Relaxed structures: CdTe

In CdTe, a fraction x of the Cd atoms was replaced by Hg. Every composition used one cell of 8 atoms with 4 of these sites, and the atoms and the lattice relaxed.

Cd3HgTe4 (P-43m), relaxed in PBE (VASP):
{"group": "P-43m", "cell": {"a": 6.628}, "sites": [["Cd", "3c", 0, 0.5, 0.5], ["Hg", "1a", 0, 0, 0], ["Te", "4e", 0.2509, 0.2509, 0.2509]]}

CdHgTe2 (P-4m2), relaxed in PBE (VASP):
{"group": "P-4m2", "cell": {"a": 4.696, "c": 6.636}, "sites": [["Cd", "1c", 0.5, 0.5, 0.5], ["Hg", "1a", 0, 0, 0], ["Te", "2g", 0, 0.5, 0.7485]]}

CdHg3Te4 (P-43m), relaxed in PBE (VASP):
{"group": "P-43m", "cell": {"a": 6.648}, "sites": [["Cd", "1b", 0.5, 0.5, 0.5], ["Hg", "3d", 0, 0, 0.5], ["Te", "4e", 0.2506, 0.2506, 0.7494]]}
